Relaxed structures: BaTiO3

In BaTiO3, one Ba atom in 6 was replaced by Ce or Er. All runs used one cell of 30 atoms, in which the atoms and the lattice relaxed.

Ce substituting for Ba in BaTiO3 (Amm2), 1 in 6, spin-polarized, relaxed in PBEsol (VASP):
30
Lattice="-3.9539 0.0004 5.5973 -3.9539 -0.0004 -5.5973 0 -8.3893 2.798" pbc="T T T"
Ce -3.954 -0.002 -5.593
O -3.954 -5.684 -2.789
Ba -3.954 -2.803 -2.787
Ti -5.931 0 -2.795
Ti -1.977 0 -2.795
O -5.931 -4.195 -1.396
O -1.977 -4.195 -1.396
O -5.994 -1.357 -1.367
O -1.913 -1.357 -1.367
O -3.954 -8.388 -0.028
Ba -3.954 -5.58 0.012
Ti -5.939 -2.788 0.003
O -3.954 -2.765 0.011
Ti -1.968 -2.788 0.003
Ba -3.954 0 0.003
O -6 -7.036 1.435
O -1.908 -7.036 1.435
O -5.958 -4.194 1.402
O -1.95 -4.194 1.402
O -6.001 -1.353 1.369
O -1.907 -1.353 1.369
Ti -5.939 -5.601 2.802
O -3.954 -5.624 2.794
Ti -1.968 -5.601 2.802
Ba -3.954 -2.809 2.793
O -3.954 -0.001 2.831
O -5.995 -7.033 4.171
O -1.913 -7.033 4.171
Ba -3.954 -5.587 5.591
O -3.954 -2.704 5.593

Ce substituting for Ba in BaTiO3 (Amm2), 1 in 6, spin-polarized, relaxed in r2SCAN (our DFT code):
30
Lattice="-3.9789 0.0002 5.6291 -3.9789 -0.0002 -5.6291 0 -8.4413 2.8143" pbc="T T T"
Ce -3.979 -0.001 -5.622
O -3.979 -5.716 -2.805
Ba -3.979 -2.819 -2.802
Ti -5.969 0 -2.811
O -3.979 0.001 -2.849
Ti -1.989 0 -2.811
O -5.969 -4.22 -1.404
O -1.989 -4.22 -1.404
O -6.027 -1.366 -1.376
O -1.931 -1.366 -1.376
Ba -3.979 -5.618 0.013
Ti -5.975 -2.809 0.002
O -3.979 -2.787 0.009
Ti -1.982 -2.809 0.002
Ba -3.979 0 0.003
O -6.031 -7.076 1.441
O -1.927 -7.076 1.441
O -5.994 -4.22 1.41
O -1.964 -4.22 1.41
O -6.031 -1.364 1.379
O -1.927 -1.364 1.379
O -3.979 -5.654 2.811
Ti -5.976 -5.634 2.818
Ti -1.982 -5.634 2.818
Ba -3.979 -2.824 2.808
O -3.979 0 2.854
O -6.027 -7.075 4.197
O -1.931 -7.075 4.197
Ba -3.979 -5.622 5.622
O -3.979 -2.724 5.626
